Relaxed structures: BaAu2InSn

In BaAu2InSn, every Au atom was replaced by Cu, Zn or Ag. Each began in the structure of BaAu2InSn, and the atoms and the lattice relaxed within its symmetry.

BaAu2InSn (I-4m2), relaxed in r2SCAN (our DFT code):
{"group": "I-4m2", "cell": {"a": 4.701, "c": 11.901}, "sites": [["Au", "4e", 0, 0, 0.382], ["Ba", "2a", 0, 0, 0], ["In", "2c", 0, 0.5, 0.25], ["Sn", "2d", 0, 0.5, 0.75]]}

BaAu2InSn (I-4m2), relaxed in PBEsol (our DFT code):
{"group": "I-4m2", "cell": {"a": 4.653, "c": 11.786}, "sites": [["Au", "4e", 0, 0, 0.3832], ["Ba", "2a", 0, 0, 0], ["In", "2c", 0, 0.5, 0.25], ["Sn", "2d", 0, 0.5, 0.75]]}

BaAu2InSn (I-4m2), relaxed in optB86b-vdW (VASP):
{"group": "I-4m2", "cell": {"a": 4.666, "c": 12.028}, "sites": [["Au", "4e", 0, 0, 0.3847], ["Ba", "2a", 0, 0, 0], ["In", "2c", 0, 0.5, 0.25], ["Sn", "2d", 0, 0.5, 0.75]]}

BaAu2InSn (I-4m2), relaxed in SCAN+rVV10 (VASP):
{"group": "I-4m2", "cell": {"a": 4.665, "c": 11.614}, "sites": [["Au", "4e", 0, 0, 0.3806], ["Ba", "2a", 0, 0, 0], ["In", "2c", 0, 0.5, 0.25], ["Sn", "2d", 0, 0.5, 0.75]]}

BaAu2InSn (I-4m2), relaxed in r2SCAN+SOC (our DFT code):
{"group": "I-4m2", "cell": {"a": 4.699, "c": 11.812}, "sites": [["Au", "4e", 0, 0, 0.3815], ["Ba", "2a", 0, 0, 0], ["In", "2c", 0, 0.5, 0.25], ["Sn", "2d", 0, 0.5, 0.75]]}

BaAu2InSn (I-4m2), relaxed in HSE06 (our DFT code):
{"group": "I-4m2", "cell": {"a": 4.699, "c": 11.956}, "sites": [["Au", "4e", 0, 0, 0.3824], ["Ba", "2a", 0, 0, 0], ["In", "2c", 0, 0.5, 0.25], ["Sn", "2d", 0, 0.5, 0.75]]}

BaCu2InSn (I-4m2), relaxed in PBEsol (our DFT code):
{"group": "I-4m2", "cell": {"a": 4.495, "c": 11.271}, "sites": [["Ba", "2a", 0, 0, 0], ["Cu", "4e", 0, 0, 0.3868], ["In", "2c", 0, 0.5, 0.25], ["Sn", "2d", 0, 0.5, 0.75]]}

BaCu2InSn (I-4m2), relaxed in r2SCAN+SOC (our DFT code):
{"group": "I-4m2", "cell": {"a": 4.544, "c": 11.419}, "sites": [["Ba", "2a", 0, 0, 0], ["Cu", "4e", 0, 0, 0.3848], ["In", "2c", 0, 0.5, 0.25], ["Sn", "2d", 0, 0.5, 0.75]]}

BaCu2InSn (I-4m2), relaxed in HSE06 (our DFT code):
{"group": "I-4m2", "cell": {"a": 4.585, "c": 11.494}, "sites": [["Ba", "2a", 0, 0, 0], ["Cu", "4e", 0, 0, 0.3831], ["In", "2c", 0, 0.5, 0.25], ["Sn", "2d", 0, 0.5, 0.75]]}

BaZn2InSn (I-4m2), relaxed in PBEsol (our DFT code):
{"group": "I-4m2", "cell": {"a": 4.599, "c": 11.538}, "sites": [["Ba", "2a", 0, 0, 0], ["In", "2c", 0, 0.5, 0.25], ["Sn", "2d", 0, 0.5, 0.75], ["Zn", "4e", 0, 0, 0.3923]]}

BaZn2InSn (I-4m2), relaxed in r2SCAN+SOC (our DFT code):
{"group": "I-4m2", "cell": {"a": 4.644, "c": 11.702}, "sites": [["Ba", "2a", 0, 0, 0], ["In", "2c", 0, 0.5, 0.25], ["Sn", "2d", 0, 0.5, 0.75], ["Zn", "4e", 0, 0, 0.3923]]}

BaZn2InSn (I-4m2), relaxed in HSE06 (our DFT code):
{"group": "I-4m2", "cell": {"a": 4.619, "c": 11.981}, "sites": [["Ba", "2a", 0, 0, 0], ["In", "2c", 0, 0.5, 0.25], ["Sn", "2d", 0, 0.5, 0.75], ["Zn", "4e", 0, 0, 0.3938]]}

BaAg2InSn (I-4m2), relaxed in PBEsol (our DFT code) (doubtful: the k-mesh, or the interpolation on it, may be too coarse):
{"group": "I-4m2", "cell": {"a": 4.653, "c": 11.998}, "sites": [["Ag", "4e", 0, 0, 0.385], ["Ba", "2a", 0, 0, 0], ["In", "2c", 0, 0.5, 0.25], ["Sn", "2d", 0, 0.5, 0.75]]}

BaAg2InSn (I-4m2), relaxed in optB86b-vdW (VASP) (doubtful: the k-mesh, or the interpolation on it, may be too coarse):
{"group": "I-4m2", "cell": {"a": 4.667, "c": 12.222}, "sites": [["Ag", "4e", 0, 0, 0.3868], ["Ba", "2a", 0, 0, 0], ["In", "2c", 0, 0.5, 0.25], ["Sn", "2d", 0, 0.5, 0.75]]}

BaAg2InSn (I-4m2), relaxed in SCAN+rVV10 (VASP) (doubtful: the k-mesh, or the interpolation on it, may be too coarse):
{"group": "I-4m2", "cell": {"a": 4.672, "c": 11.989}, "sites": [["Ag", "4e", 0, 0, 0.3845], ["Ba", "2a", 0, 0, 0], ["In", "2c", 0, 0.5, 0.25], ["Sn", "2d", 0, 0.5, 0.75]]}

BaAg2InSn (I-4m2), relaxed in r2SCAN+SOC (our DFT code) (doubtful: the k-mesh, or the interpolation on it, may be too coarse):
{"group": "I-4m2", "cell": {"a": 4.713, "c": 12.122}, "sites": [["Ag", "4e", 0, 0, 0.3843], ["Ba", "2a", 0, 0, 0], ["In", "2c", 0, 0.5, 0.25], ["Sn", "2d", 0, 0.5, 0.75]]}

BaAg2InSn (I-4m2), relaxed in HSE06 (our DFT code) (doubtful: the k-mesh, or the interpolation on it, may be too coarse):
{"group": "I-4m2", "cell": {"a": 4.787, "c": 11.989}, "sites": [["Ag", "4e", 0, 0, 0.382], ["Ba", "2a", 0, 0, 0], ["In", "2c", 0, 0.5, 0.25], ["Sn", "2d", 0, 0.5, 0.75]]}

BaZn2InSn (I-4m2), held on the lattice of BaAu2InSn, relaxed in r2SCAN (our DFT code):
{"group": "I-4m2", "cell": {"a": 4.702, "c": 11.899}, "sites": [["Ba", "2a", 0, 0, 0], ["In", "2c", 0, 0.5, 0.25], ["Sn", "2d", 0, 0.5, 0.75], ["Zn", "4e", 0, 0, 0.3922]]}

BaZn2InSn (I-4m2), held on the lattice of BaAu2InSn, relaxed in PBEsol (our DFT code):
{"group": "I-4m2", "cell": {"a": 4.653, "c": 11.786}, "sites": [["Ba", "2a", 0, 0, 0], ["In", "2c", 0, 0.5, 0.25], ["Sn", "2d", 0, 0.5, 0.75], ["Zn", "4e", 0, 0, 0.3924]]}

BaZn2InSn (I-4m2), held on the lattice of BaAu2InSn, relaxed in r2SCAN+SOC (our DFT code):
{"group": "I-4m2", "cell": {"a": 4.7, "c": 11.811}, "sites": [["Ba", "2a", 0, 0, 0], ["In", "2c", 0, 0.5, 0.25], ["Sn", "2d", 0, 0.5, 0.75], ["Zn", "4e", 0, 0, 0.3919]]}

BaZn2InSn (I-4m2), held on the lattice of BaAu2InSn, relaxed in HSE06 (our DFT code):
{"group": "I-4m2", "cell": {"a": 4.701, "c": 11.947}, "sites": [["Ba", "2a", 0, 0, 0], ["In", "2c", 0, 0.5, 0.25], ["Sn", "2d", 0, 0.5, 0.75], ["Zn", "4e", 0, 0, 0.3929]]}
